Relaxed structures: IrGe4

In IrGe4, every Ir atom was replaced by Ni, Pt or Au. Each began in the structure of IrGe4, and the atoms and the lattice relaxed within its symmetry.

NiGe4 (P3121), relaxed in PBEsol (VASP):
{"group": "P3_121", "cell": {"a": 6.063, "c": 7.709}, "sites": [["Ge", "3b", 0, 0.0885, "1/6"], ["Ge", "3b", 0, 0.6254, "1/6"], ["Ge", "6c", 0.2341, 0.4989, 0.9386], ["Ni", "3a", 0, 0.309, "2/3"]]}

PtGe4 (P3121), relaxed in PBEsol (VASP):
{"group": "P3_121", "cell": {"a": 6.275, "c": 7.814}, "sites": [["Ge", "3b", 0, 0.1043, "1/6"], ["Ge", "3b", 0, 0.6294, "1/6"], ["Ge", "6c", 0.2131, 0.4876, 0.9559], ["Pt", "3a", 0, 0.3171, "2/3"]]}

AuGe4 (P3121), relaxed in r2SCAN (VASP):
{"group": "P3_121", "cell": {"a": 6.382, "c": 8.386}, "sites": [["Au", "3a", 0, 0.2979, "2/3"], ["Ge", "3b", 0, 0.1056, "1/6"], ["Ge", "3b", 0, 0.6009, "1/6"], ["Ge", "6c", 0.2225, 0.4818, 0.9561]]}

AuGe4 (P3121), relaxed in PBEsol (VASP):
{"group": "P3_121", "cell": {"a": 6.32, "c": 8.354}, "sites": [["Au", "3a", 0, 0.2997, "2/3"], ["Ge", "3b", 0, 0.1148, "1/6"], ["Ge", "3b", 0, 0.6069, "1/6"], ["Ge", "6c", 0.2205, 0.4879, 0.9505]]}

AuGe4 (P3121), held on the lattice of IrGe4, relaxed in r2SCAN (VASP):
{"group": "P3_121", "cell": {"a": 6.233, "c": 7.803}, "sites": [["Au", "3a", 0, 0.3108, "2/3"], ["Ge", "3b", 0, 0.1222, "1/6"], ["Ge", "3b", 0, 0.6219, "1/6"], ["Ge", "6c", 0.2138, 0.4968, 0.9593]]}

AuGe4 (P3121), held on the lattice of IrGe4, relaxed in PBEsol (VASP):
{"group": "P3_121", "cell": {"a": 6.202, "c": 7.786}, "sites": [["Au", "3a", 0, 0.3107, "2/3"], ["Ge", "3b", 0, 0.1275, "1/6"], ["Ge", "3b", 0, 0.6238, "1/6"], ["Ge", "6c", 0.2146, 0.5015, 0.9545]]}
